Orthorhombic In3Ga2P3As2 from first principles

The starting structure is that of InP (F-43m), with 2/5 of the In replaced by Ga and 2/5 of the P replaced by As in one ordered arrangement.

How was it computed?
We optimised the atoms and lattice with plane-wave LDA, keeping the symmetry. We then ran the hybrid PBE0 and r2SCAN on the result. For comparison we relaxed it with the machine-learned potential SevenNet-0.

Computing times, on virtual CPUs of a shared Intel Xeon (Granite Rapids) server
Method | k-points | One run
LDA | 7×7×7 | 2.4 min on 2 CPUs
r2SCAN | 7×7×7 | 4.6 min on 1 CPU
PBE0 | 4×4×4 | 7.6 min on 2 CPUs
SevenNet-0 | n/a | under 1 s on 1 CPU
One run is the wall time to compute the 10-atom cell from scratch, at fixed geometry with those k-points, plus any analysis of its bands, orbitals and charges, which differs between methods.

The formation energy's elemental references include orthorhombic P.

What does the calculation predict?
Band gap (eV): LDA gives 0.36, PBE0 gives 2.01, r2SCAN gives 1.02
Formation energy (eV/atom): LDA gives −0.250, SevenNet-0 gives −0.269
Volume per atom (Å³): LDA gives 23.57, SevenNet-0 gives 25.21
Bulk modulus (GPa): LDA gives 72, SevenNet-0 gives 56
Harmonic-mean electron mass (m_e): LDA gives 0.035, r2SCAN gives 0.082
Harmonic-mean hole mass (m_e): LDA gives 0.08, r2SCAN gives 0.16

In LDA the gap is direct; the valence edge is mainly As p and P p; the conduction edge is mainly Ga s, P s and In s.

What is known of its stability?
At 0 K, LDA finds no imaginary vibration at the zone centre.

Where are the atoms?
The crystal is orthorhombic, Imm2 (No. 44), with a = 4.046 Å, b = 4.047 Å, c = 28.790 Å. Its sites are P 2b (1/2, 0, 0.3561), 2b (0, 1/2, 0.4437), 2b (0, 1/2, 0.0472); Ga 2a (0, 0, 0.2015), 2a (0, 0, 0.3999); As 2b (1/2, 0, 0.1543), 2b (0, 1/2, 0.2488); In 2a (0, 0, 0.9956), 2a (0, 0, 0.5988), 2a (0, 0, 0.8042).